Orthorhombic K4Na2Li2TeSe3 from first principles

K4Na2Li2TeSe3 was derived from K2NaLiTe2 (P-4m2) by replacing 75% of the Te by Se in an ordered pattern.

Structure relaxed by r2SCAN in our DFT code. Also run on that structure: G0W0@r2SCAN (VASP). Relaxed separately: PBEsol (our DFT code).

Computing times, on virtual CPUs of a shared AMD EPYC server
Method | k-points | One run
r2SCAN (our DFT code) | 4×4×4 | 74 s on 1 CPU
PBEsol (our DFT code) | 4×4×4 | 63 s on 1 CPU
r2SCAN+D4 (our DFT code) | 4×4×4 | 36 s on 1 CPU
HSE06 (our DFT code) | 2×2×2 | 42 s on 1 CPU
G0W0@r2SCAN (VASP) | 2×2×2 | not given
evGW0@r2SCAN (VASP) | 2×2×2 | not given
One run is the wall time to compute the 12-atom cell from scratch, at fixed geometry with those k-points, plus any analysis of its bands, orbitals and charges, which differs between methods.

The G0W0@r2SCAN gap is rough, as its basis and k-mesh aren't fully converged. Spin-orbit coupling is left out of the properties listed below, though the crystal holds Te.

data_K4Na2Li2TeSe3
_symmetry_space_group_name_H-M 'Fmm2'
_symmetry_Int_Tables_number 42
_cell_length_a 9.442
_cell_length_b 9.476
_cell_length_c 15.208
_cell_angle_alpha 90
_cell_angle_beta 90
_cell_angle_gamma 90
loop_
_atom_site_label
_atom_site_fract_x
_atom_site_fract_y
_atom_site_fract_z
Li1 0.2429 0 0.2482
Na1 0 0.2449 0.2461
K1 0 0 0.5762
K2 0 0 0.0849
K3 0.25 0.25 0.4252
Se1 0 0 0.3499
Te1 0 0 0.859
Se2 0.25 0.25 0.1454

At 0 K, r2SCAN finds no imaginary vibration at the zone centre. Its r2SCAN energy of mixing from K2NaLiTe2 and K2NaLiSe2 in the P-4m2 structure is +10 meV/atom.

Band gap (eV): r2SCAN gives 2.86, G0W0@r2SCAN gives 4.07, PBEsol gives 2.22
Formation energy (eV/atom): r2SCAN gives −1.296, PBEsol gives −1.090
Volume per atom (Å³): r2SCAN gives 28.35, PBEsol gives 27.70
Mean static permittivity: r2SCAN gives 9.7, PBEsol gives 10.3

In r2SCAN the gap is direct in this ordered cell; the valence edge is mainly Se p and Te p; the conduction edge is mainly K s and Se s. The self-consistent evGW0@r2SCAN in the program VASP gives a band gap of 4.07 eV. AK13 in the program VASP disagrees on the band gap, giving 5.60 eV.